Trigonal Ta3Nb3Cr2N8 from first principles

Ta3Nb3Cr2N8 was modelled from Ta3Nb3V2N8 (P3m1; itself made from NbN by substitution) by replacing V by Cr.

Method
VASP relaxed the cell in PBEsol, with PBE PAW potentials (N, Cr_pv, Nb_sv, Ta_pv), a 520 eV cutoff, Gaussian smearing of 0.1 eV. A copy was also relaxed with the machine-learned potential MACE-MPA-0.

Computing times, on virtual CPUs of a shared server
Method | k-points | One run
PBEsol (VASP) | 12×12×1 | 3.4 min on 6 CPUs
MACE-MPA-0 | n/a | under 1 s on 1 CPU
One run is the wall time to compute the 16-atom cell from scratch, at fixed geometry with those k-points, plus any analysis of its bands, orbitals and charges, which differs between methods.

Bulk Ta3Nb3Cr2N8 was computed with parallel spins. At its relaxed geometry under PBEsol, one antiparallel start ends within 15 meV per magnetic atom, so the true order is left open.

Structure
The crystal is trigonal, P3m1 (No. 156), with a = 2.890 Å, c = 22.229 Å. Its sites are N 1a (0, 0, 0.9987), 1a (0, 0, 0.1264), 1a (0, 0, 0.2399), 1a (0, 0, 0.3684), 1a (0, 0, 0.4979), 1a (0, 0, 0.6270), 1a (0, 0, 0.7568), 1a (0, 0, 0.8847); Cr 1b (1/3, 2/3, 0.1833), 1b (1/3, 2/3, 0.9422); Nb 1b (1/3, 2/3, 0.3034), 1b (1/3, 2/3, 0.4328), 1b (1/3, 2/3, 0.6919); Ta 1b (1/3, 2/3, 0.0627), 1b (1/3, 2/3, 0.5624), 1b (1/3, 2/3, 0.8216).

Properties
Formation energy (eV/atom): PBEsol gives −1.113, MACE-MPA-0 gives −0.870
Spin moment per atom (μB): PBEsol gives 0.07
Volume per atom (Å³): PBEsol gives 10.05, MACE-MPA-0 gives 10.51
Bulk modulus (GPa): MACE-MPA-0 gives 283

It has no band gap in PBEsol, and the states at the Fermi level are mainly Cr d.

Stability
At 0 K, MACE-MPA-0 finds no imaginary vibration in a supercell of 64 atoms.